Tetragonal ScAsGa4Al2N8 from first principles

ScAsGa4Al2N8 was built from InGa2AlN4 (P-42m; itself made from Ga3AlN4 by substitution) by replacing 50% of the In by Sc in an ordered pattern, then replacing In by As.

Method
Structure relaxed by PBE in the program VASP. Relaxed separately: the machine-learned potential PET-OMAD-S.

Computing times, on virtual CPUs of a shared server
Method | k-points | One run
PBE (VASP) | 7×7×7 | 2.7 min on 4 CPUs
PET-OMAD-S | n/a | under 1 s on 1 CPU
One run is the wall time to compute the 16-atom cell from scratch, at fixed geometry with those k-points, plus any analysis of its bands, orbitals and charges, which differs between methods.

A machine-learned potential finds that this structure, once disturbed, distorts and gains at least 13 meV per atom. The density of states is a broadened average over interpolated bands, and can be 20% or more from the value at the Fermi level itself.

Properties
Property | Method and value
Formation energy (eV/atom) | PBE gives −0.558, PET-OMAD-S gives −0.689
Volume per atom (Å³) | PBE gives 12.34, PET-OMAD-S gives 11.92
Density of states within 0.4 eV of E_F (states/eV per atom) | PBE gives 0.07

It has no band gap in PBE.

Stability
At 0 K, PET-OMAD-S finds it unstable against strain.

Structure
The crystal is tetragonal, I-4m2 (No. 119), with a = 6.559 Å, c = 9.178 Å. Its sites are N 8i (0, 0.229, 0.122), 8i (0.236, 0, 0.376); Al 4e (0, 0, 0.252); Ga 8g (0.251, 0.251, 0); Sc 2d (1/2, 0, 1/4); As 2c (0, 1/2, 1/4).